Relaxed structures: AsOF

The amount of Se in AsOF was varied, by putting it in place of one O atom in cells of 36, 24 and 12 atoms. In each cell the atoms and the lattice relaxed.

Se substituting for O in AsOF (P21), 8.33% Se, relaxed in rVV10:
36
Lattice="-4.0721 4.6991 5.7951 -4.3046 -4.4563 5.739 7.9268 -4.5922 5.0158" pbc="T T T"
As -0.055 0.046 0.133
F -3.148 -0.899 4.355
F 0.912 -1.175 4.456
As 3.928 -4.419 5.303
As -0.253 -0.047 5.321
As -0.21 -4.321 5.583
O 1.13 0.857 6.149
O 3.596 -1.481 6.184
O -3.015 0.879 6.24
O 5.195 -3.693 6.464
O -4.514 -1.384 6.618
O -0.566 -1.253 6.636
O -4.538 3.114 6.661
O 0.916 -3.596 6.86
As 4.916 -2.116 7.318
As -3.218 2.148 7.516
Se -2.627 -3.846 7.554
As 0.83 -1.974 7.646
As -3.294 -1.547 8.004
F -0.353 1.44 8.314
F 3.628 -2.784 8.448
F -4.471 1.207 8.473
F -0.361 -2.448 8.959
F -4.61 -2.021 9.184
F 0.666 -5.383 9.682
F 1.195 -0.348 10.013
As 3.537 -4.632 10.406
F -2.801 -0.22 10.443
F -7.17 -0.388 10.515
As -0.524 -4.527 10.79
O 0.871 -3.7 11.679
O -0.44 -1.272 11.978
O -4.571 -1.227 12.177
As 0.758 -2.34 12.888
As -3.326 -2.221 13.083
F -0.61 -3.11 13.831

Se substituting for O in AsOF (P21), 8.33% Se, relaxed in HSE06+D3(BJ):
36
Lattice="-4.593 4.6959 6.0989 -4.8571 -4.3589 5.9619 7.9607 -4.4677 4.4916" pbc="T T T"
As 0.009 -0.018 0.067
F 0.415 -0.848 4.454
F -3.636 -0.857 4.767
As 3.768 -4.271 4.9
As -0.557 -4.11 5.494
As -0.66 0.113 5.469
O 3.428 -1.361 6.027
O 4.913 -3.591 6.1
O 0.704 0.96 6.262
O -3.64 0.877 6.609
O -0.859 -1.165 6.675
O 0.467 -3.488 6.82
O -4.986 -1.399 6.922
O -5.044 3.13 6.906
As 4.678 -2.123 7.055
Se -3.048 -3.838 7.529
As 0.438 -1.931 7.645
As -3.916 2.109 7.842
F 3.434 -2.822 8.095
As -3.802 -1.692 8.226
F -0.848 1.71 8.194
F -5.257 1.255 8.6
F -0.722 -2.414 8.885
F -5.061 -2.273 9.315
F -0.102 -5.178 9.829
F 0.511 -0.136 9.991
As 3.082 -4.548 10.23
F -3.718 0.146 10.646
As -1.248 -4.35 10.881
F -8.322 -0.39 10.956
O 0.073 -3.516 11.747
O -1.128 -1.116 11.798
O -5.387 -1.039 12.232
As -0.038 -2.108 12.808
As -4.318 -1.991 13.287
F -1.394 -2.745 13.734

Se substituting for O in AsOF (P21), 12.5% Se, relaxed in rVV10:
24
Lattice="3.9938 -4.5981 5.4144 -4.3012 -4.6264 -5.3969 8.138 -0.0227 -0.2041" pbc="T T T"
As -0.202 -4.523 -5.331
As 3.79 -4.541 -5.339
O 0.911 -3.755 -4.054
Se 5.416 -4.016 -3.528
F 3.521 -1.9 -2.178
F -0.402 -2.458 -2.08
F 0.976 -5.71 -1.461
F 5.095 -6.129 -1.104
As 3.845 -4.927 -0.477
As -0.254 -4.82 -0.437
O 5.146 -3.933 0.368
O 1.111 -3.848 0.365
O 7.769 -6.143 0.62
O 7.757 -1.611 0.659
O 3.42 -6.034 0.906
O 3.838 -1.503 0.867
As 9.094 -2.601 1.448
As 5.055 -2.629 1.656
As 4.785 -6.665 2.012
As 8.906 -6.227 2.085
F 7.871 -3.533 2.452
F 3.717 -3.426 2.61
F 9.574 -5.064 4.53
F 5.27 -4.984 4.511

Se substituting for O in AsOF (P21), 12.5% Se, relaxed in r2SCAN+D3(BJ):
24
Lattice="3.9445 -4.4949 5.283 -4.3175 -4.6007 -5.2812 8.4947 0.0226 -0.4983" pbc="T T T"
As 4.233 -4.511 -5.571
As -0.054 -4.489 -5.377
O 0.913 -3.741 -4.054
Se -2.691 -3.961 -3.322
F 3.907 -1.904 -2.415
F -0.298 -2.38 -2.172
F 0.82 -5.597 -1.428
F 5.207 -5.946 -1.228
As 3.985 -4.813 -0.605
As -0.309 -4.723 -0.391
O 5.241 -3.823 0.206
O 8.083 -5.977 0.342
O 8.177 -1.54 0.33
O 1.058 -3.807 0.356
O 3.564 -5.894 0.741
O 3.964 -1.46 0.673
As 9.425 -2.553 1.124
As 5.178 -2.533 1.437
As 9.192 -6.12 1.75
As 4.834 -6.574 1.837
F 8.185 -3.414 2.06
F 3.932 -3.32 2.408
F 5.292 -4.975 4.404
F 9.698 -4.924 4.378

Se substituting for O in AsOF (P21), 25% Se, relaxed in rVV10:
12
Lattice="-4.138 4.304 0.6643 -5.1256 -4.8278 0.4997 3.9468 0.3784 4.7902" pbc="T T T"
As -0.344 -0.124 0.17
O -4.278 -1.621 0.679
O -0.803 -1.304 1.502
O -3.409 0.688 1.803
Se -7.248 -0.241 2.024
F -0.454 1.839 2.021
As -3.85 -2.395 2.292
As -3.725 1.959 3.057
F -5.126 1.076 3.846
F 1.005 0.462 4.015
F -0.083 3.219 4.452
As -0.448 0.542 5.133

Se substituting for O in AsOF (P21), 25% Se, relaxed in r2SCAN+D3(BJ):
12
Lattice="-4.1829 4.2821 0.938 -5.1971 -4.838 0.8315 3.6534 0.395 4.5502" pbc="T T T"
O -4.648 -1.62 1.136
O -0.758 -1.315 1.27
O -3.576 0.625 2.08
F -0.553 1.762 2.075
Se -7.441 -0.138 2.626
As -4.127 -2.401 2.659
As -3.808 1.99 3.191
F -5.172 1.279 4.067
F 0.514 0.224 4.193
F -0.155 3.266 4.428
As 3.389 0.248 4.566
As -0.895 0.481 5.228
